Relaxed structures: BaIrIn2

Films of BaIrIn2 with (110) faces were cut to different thicknesses. Each has the bulk's composition, and bare surfaces. The in-plane lattice was held at the bulk's, and all atoms relaxed.

BaIrIn2 (Cmcm), relaxed in r2SCAN+D3(BJ)-ATM:
{"group": "Cmcm", "cell": {"a": 4.474, "b": 11.497, "c": 8.027}, "sites": [["Ba", "4c", 0, 0.0524, 0.75], ["In", "8f", 0, 0.3348, 0.5552], ["Ir", "4c", 0, 0.2171, 0.25]]}

The (110) surface of BaIrIn2 (Cmcm), 4.1 Å film, relaxed in r2SCAN:
8
Lattice="8.0433 0 0 0 6.2449 0 0 0 15.7838" pbc="T T F"
In 0.436 4.295 6.41
In 3.585 4.295 6.41
Ba 6.032 1.241 6.615
Ir 6.032 4.399 7.391
Ir 2.011 5.184 8.393
Ba 2.011 2.098 9.169
In 4.458 5.289 9.374
In 7.607 5.289 9.374

The (110) surface of BaIrIn2 (Cmcm), 4.1 Å film, relaxed in PBEsol:
8
Lattice="8.072 0 0 0 6.0367 0 0 0 15.7838" pbc="T T F"
In 0.451 4.212 6.414
In 3.585 4.212 6.414
Ba 6.054 1.26 6.641
Ir 6.054 4.297 7.332
Ir 2.018 4.967 8.452
Ba 2.018 1.967 9.142
In 4.487 5.052 9.37
In 7.621 5.052 9.37

The (110) surface of BaIrIn2 (Cmcm), 4.1 Å film, relaxed in r2SCAN+D3(BJ)-ATM:
8
Lattice="8.0272 0 0 0 6.1678 0 0 0 15.7838" pbc="T T F"
In 0.442 4.244 6.407
In 3.571 4.244 6.407
Ba 6.02 1.224 6.582
Ir 6.02 4.337 7.383
Ir 2.007 5.128 8.401
Ba 2.007 2.074 9.202
In 4.456 5.221 9.377
In 7.585 5.221 9.377

The (110) surface of BaIrIn2 (Cmcm), 8.2 Å film, relaxed in r2SCAN:
16
Lattice="8.0433 0 0 0 6.2449 0 0 0 19.8918" pbc="T T F"
In 4.449 5.071 6.633
In 7.616 5.071 6.633
Ir 2.011 4.257 7.34
Ba 6.032 2.021 7.378
Ba 2.011 1.18 7.766
Ir 6.032 5.54 8.875
In 0.342 4.128 9.465
In 3.679 4.128 9.465
In 4.364 0.879 10.427
In 7.701 0.879 10.427
Ir 2.011 5.713 11.017
Ba 6.032 3.827 12.126
Ba 2.011 2.987 12.514
Ir 6.032 0.75 12.552
In 0.427 6.182 13.259
In 3.595 6.182 13.259

The (110) surface of BaIrIn2 (Cmcm), 8.2 Å film, relaxed in PBEsol:
16
Lattice="8.072 0 0 0 6.0367 0 0 0 19.8918" pbc="T T F"
In 4.463 4.852 6.655
In 7.645 4.852 6.655
Ba 6.054 1.904 7.406
Ir 2.018 4.082 7.377
Ba 2.018 1.093 7.8
Ir 6.054 5.328 8.911
In 0.334 3.949 9.481
In 3.702 3.949 9.481
In 4.37 0.892 10.41
In 7.738 0.892 10.41
Ir 2.018 5.55 10.981
Ba 6.054 3.748 12.092
Ir 6.054 0.758 12.515
Ba 2.018 2.937 12.486
In 0.427 6.025 13.236
In 3.609 6.025 13.236

The (110) surface of BaIrIn2 (Cmcm), 8.2 Å film, relaxed in r2SCAN+D3(BJ)-ATM:
16
Lattice="8.0272 0 0 0 6.1678 0 0 0 19.8918" pbc="T T F"
In 4.444 4.982 6.634
In 7.597 4.982 6.634
Ir 2.007 4.184 7.349
Ba 6.02 1.971 7.359
Ba 2.007 1.152 7.755
Ir 6.02 5.465 8.888
In 0.335 4.054 9.472
In 3.678 4.054 9.472
In 4.349 0.892 10.42
In 7.692 0.892 10.42
Ir 2.007 5.649 11.004
Ba 6.02 3.794 12.136
Ir 6.02 0.762 12.543
Ba 2.007 2.975 12.532
In 0.43 6.132 13.258
In 3.583 6.132 13.258

The (110) surface of BaIrIn2 (Cmcm), 12.3 Å film, relaxed in r2SCAN:
24
Lattice="8.0433 0 0 0 6.2449 0 0 0 23.9998" pbc="T T F"
In 4.464 5.134 6.488
In 7.601 5.134 6.488
Ir 2.011 4.335 7.112
Ba 6.032 2.151 7.57
Ba 2.011 1.204 7.803
Ir 6.032 5.611 8.746
In 0.452 4.297 9.309
In 3.57 4.297 9.309
In 4.434 0.762 10.582
In 7.631 0.762 10.582
Ir 2.011 5.723 11.126
Ba 6.032 3.928 11.752
Ba 2.011 2.749 12.248
Ir 6.032 0.954 12.874
In 0.413 5.915 13.418
In 3.609 5.915 13.418
In 4.474 2.38 14.69
In 7.591 2.38 14.69
Ir 2.011 1.066 15.254
Ba 6.032 5.473 16.197
Ba 2.011 4.525 16.429
Ir 6.032 2.342 16.888
In 0.442 1.543 17.512
In 3.58 1.543 17.512

The (110) surface of BaIrIn2 (Cmcm), 12.3 Å film, relaxed in PBEsol:
24
Lattice="8.072 0 0 0 6.0367 0 0 0 23.9998" pbc="T T F"
In 4.487 4.893 6.576
In 7.621 4.893 6.576
Ir 2.018 4.126 7.194
Ba 6.054 1.986 7.611
Ba 2.018 1.094 7.844
Ir 6.054 5.354 8.866
In 0.454 4.051 9.381
In 3.582 4.051 9.381
In 4.418 0.787 10.579
In 7.69 0.787 10.579
Ir 2.018 5.512 11.155
Ba 6.054 3.832 11.715
Ba 2.018 2.622 12.285
Ir 6.054 0.943 12.844
In 0.382 5.667 13.421
In 3.654 5.667 13.421
In 4.49 2.404 14.619
In 7.618 2.404 14.619
Ir 2.018 1.101 15.134
Ba 6.054 5.36 16.156
Ba 2.018 4.469 16.389
Ir 6.054 2.328 16.806
In 0.451 1.561 17.424
In 3.585 1.561 17.424

The (110) surface of BaIrIn2 (Cmcm), 12.3 Å film, relaxed in r2SCAN+D3(BJ)-ATM:
24
Lattice="8.0272 0 0 0 6.1678 0 0 0 23.9998" pbc="T T F"
In 4.467 5.009 6.495
In 7.574 5.009 6.495
Ir 2.007 4.239 7.118
Ba 6.02 2.062 7.562
Ba 2.007 1.149 7.791
Ir 6.02 5.508 8.783
In 0.452 4.197 9.321
In 3.562 4.197 9.321
In 4.413 0.766 10.577
In 7.628 0.766 10.577
Ir 2.007 5.631 11.134
Ba 6.02 3.889 11.738
Ba 2.007 2.706 12.262
Ir 6.02 0.963 12.866
In 0.4 5.828 13.423
In 3.614 5.828 13.423
In 4.466 2.398 14.679
In 7.575 2.398 14.679
Ir 2.007 1.087 15.217
Ba 6.02 5.445 16.209
Ba 2.007 4.533 16.438
Ir 6.02 2.356 16.882
In 0.454 1.585 17.505
In 3.56 1.585 17.505
